CaLa2CBi (P4/mmm)

The starting structure is a calculated one from the Alexandria database (agm001621751).

Structure relaxed by r2SCAN in our DFT code. Relaxed separately: PBEsol (our DFT code), the machine-learned potential PET-OMat-S and the hybrid HISS (our DFT code).

Computing times, on virtual CPUs of a shared AMD EPYC server
Method | k-points | One run
r2SCAN (our DFT code) | 8×8×8 | 43 s on 1 CPU
r2SCAN (VASP) | 8×8×8 | not given
PBEsol (our DFT code) | 8×8×8 | 37 s on 1 CPU
r2SCAN+SOC (our DFT code) | 8×8×8 | 55 s on 2 CPUs
HISS (our DFT code) | 8×8×8 | 53 s on 8 CPUs
HSE06 (our DFT code) | 8×8×8 | 34 s on 8 CPUs
PET-OMat-S | n/a | under 1 s on 1 CPU
One run is the wall time to compute the 5-atom cell from scratch, at fixed geometry with those k-points, plus any analysis of its bands, orbitals and charges, which differs between methods.

The formation energy's elemental references include diamond-cubic C. HISS tends to make a metal's bands too wide and its moments too large, so a GGA is often nearer to measurement. HISS is a doubly range-separated hybrid on PBE, with exact exchange only at middle range. The density of states is a broadened average over interpolated bands, and can be 20% or more from the value at the Fermi level itself. The k-mesh alone can make changes of about 3% in the density of states, so its trend here is hardly resolved.

The crystal is tetragonal (P4/mmm). Its primitive cell in extended XYZ format, in Å:
5
Lattice="5.2284 0 0 0 5.2284 0 0 0 5.0506" pbc="T T T"
C 0 0 2.525
Ca 0 0 0
La 0 2.614 2.525
La 2.614 0 2.525
Bi 2.614 2.614 0

At 0 K, PBEsol finds no imaginary vibration at the zone centre.

Method | Formation energy (eV/atom) | Bulk modulus (GPa) | Density of states within 0.4 eV of E_F (states/eV per atom) | Shear modulus (GPa)
r2SCAN | −0.661 | n/a | 0.48 | n/a
PBEsol | −0.510 | 61 | 0.55 | 40
PET-OMat-S | −0.513 | 52 | n/a | 37
HISS | n/a | 63 | 0.37 | 46